Magnetic moments of LaNi4Sn2 (I4/mcm)

The starting structure is Materials Project mp-1104302.

Method
VASP relaxed the atoms and the lattice in PBE, with PBE PAW potentials (Ni_pv, Sn_d, La), a 520 eV cutoff, Gaussian smearing of 0.1 eV and 5×5×5 k-points along the computed cell's own vectors. The spins are collinear and spin–orbit coupling is left out, so no moment has an orbital part. An atom's moment is the part within a sphere round it, so the atoms' moments needn't add up to the cell's.

Computing times, on virtual CPUs of a shared Intel Xeon server
Method | k-points | Work | Runs | Total CPU time
PBE (VASP) | 5×5×5 | 1 cell of 14 atoms, relaxed | 5 | 17 h
A total includes any relaxation, mostly from another method's geometry, and further runs for band edges, spin states, other properties or references, whose cells and meshes can differ.

The PBE formation energy is against the pure elements, each relaxed by the same method, and has no fitted corrections. In a test on known compounds, such values lay typically 0.05 eV per atom from measured enthalpies, and over 0.18 in one case of ten. It doesn't show whether the crystal is stable against other compounds.

Structure
The crystal is tetragonal (I4/mcm). Its 14-atom cell in JSON:
{"lattice_angstrom": [[-3.8714, 3.8714, 3.98], [3.8714, -3.8714, 3.98], [3.8714, 3.8714, -3.98]], "species": ["Ni", "Ni", "Ni", "Ni", "Ni", "Ni", "Ni", "Ni", "Sn", "Sn", "Sn", "Sn", "La", "La"], "fractional": [[0.2992, 0.7992, 0.7723], [0.0269, 0.5269, 0.2277], [0.5269, 0.2992, 0.5], [0.7992, 0.0269, 0.5], [0.2008, 0.9731, 0.5], [0.4731, 0.7008, 0.5], [0.7008, 0.2008, 0.2277], [0.9731, 0.4731, 0.7723], [0.3391, 0.8391, 0.1782], [0.6609, 0.1609, 0.8218], [0.1609, 0.3391, 0.5], [0.8391, 0.6609, 0.5], [0.25, 0.25, 0.0], [0.75, 0.75, 0.0]]}

Spin moments in μB, in the same order of atoms:
PBE: 0.00 0.00 0.00 0.00 0.00 0.00 0.00 0.00 0.00 0.00 0.00 0.00 0.00 0.00

Results
Net spin moment of the 14-atom cell: PBE gives 0.00 μB
Formation energy: PBE gives −0.429 eV/atom
Volume: PBE gives 17.04 Å³ per atom

In PBE the state given has no atom with a moment of 0.1 μB or more, and no gap or one of under 0.1 eV. Its spins started with sizes of 1.5 μB on Ni. The crystal was first relaxed from a start with parallel spins, and two other patterns of signs were then tried at that geometry. Both ended with much the same moments as the first. An order that wasn't tried may lie lower. The relaxation kept the symmetry of the atoms and their starting spins. Any distortions of under 0.02 Å were then averaged out.